Relaxed structures: ScZnInO4

Films of ScZnInO4 with (11-20) faces were cut to different thicknesses. Each has the bulk's composition, and bare surfaces. The in-plane lattice was held at the bulk's, and all atoms relaxed.

The (11-20) surface of ScZnInO4 (R3m), 3.4 Å film, relaxed in PBEsol (VASP):
14
Lattice="9.025 0 0 -1.2812 5.7488 0 0 0 14.7003" pbc="T T F"
O 0.821 1.359 6.06
Sc 2.738 2.018 6.467
O 1.94 3.781 6.637
O 7.175 4.148 6.635
O 4.783 2.093 6.657
In -0.247 2.879 7.052
Zn 5.381 3.842 7.148
In 0.393 0.005 7.648
Zn 6.021 0.967 7.552
O 4.142 4.967 8.044
O 2.581 0.907 8.063
O 7.816 1.274 8.066
Sc 2.098 4.893 8.233
O 0.18 4.233 8.64

The (11-20) surface of ScZnInO4 (R3m), 6.8 Å film, relaxed in PBEsol (VASP):
28
Lattice="9.025 0 0 -1.2812 5.7488 0 0 0 18.1008" pbc="T T F"
O 0.778 1.286 6.431
Sc 2.805 1.826 6.413
O 4.818 2.096 6.517
O 2.258 3.64 6.52
O 7.126 4.325 6.547
In -0.434 2.89 6.827
Zn 5.329 3.853 6.974
In 0.02 0.005 8.058
O 3.073 0.833 8.13
Zn 5.661 1.225 8.077
Sc 2.24 4.639 8.184
O 4.358 4.961 8.227
O 7.582 1.633 8.256
O 0.207 4.157 8.401
O 0.848 1.283 9.7
O 6.941 4.507 9.845
Sc 2.881 1.764 9.917
O 4.999 2.086 9.873
In -0.621 2.88 10.042
O 2.432 3.708 9.97
Zn 5.021 4.099 10.023
Zn 5.97 0.979 11.127
In 0.207 0.015 11.274
O 2.899 0.765 11.581
O 7.767 1.45 11.554
O 4.177 4.971 11.584
O 0.138 4.16 11.67
Sc 2.164 4.7 11.688

The (11-20) surface of ScZnInO4 (R3m), 8.5 Å film, relaxed in PBEsol (VASP):
35
Lattice="9.025 0 0 -1.2812 5.7488 0 0 0 19.8011" pbc="T T F"
Sc 2.798 1.808 6.408
O 0.795 1.237 6.483
O 2.17 3.615 6.461
O 4.785 2.116 6.585
O 7.185 4.338 6.575
In -0.363 2.902 6.775
Zn 5.396 3.861 6.942
O 3.017 0.8 8.133
Sc 2.255 4.617 8.13
O 4.357 4.985 8.139
In 0.05 0.004 8.18
Zn 5.659 1.249 8.169
O 7.598 1.648 8.211
O 0.238 4.13 8.402
O 0.796 1.23 9.901
Sc 2.827 1.715 9.901
O 4.962 2.057 9.901
In 8.287 2.859 9.901
O 2.615 3.686 9.901
Zn 4.982 4.113 9.901
O 6.906 4.572 9.901
O 0.238 4.13 11.399
In 0.05 0.004 11.621
Zn 5.659 1.249 11.632
O 7.598 1.648 11.59
O 3.017 0.8 11.668
Sc 2.255 4.617 11.671
O 4.357 4.985 11.662
Zn 5.396 3.861 12.859
In -0.363 2.902 13.026
O 4.785 2.116 13.216
O 7.185 4.338 13.226
O 0.795 1.237 13.318
O 2.17 3.615 13.341
Sc 2.798 1.808 13.394
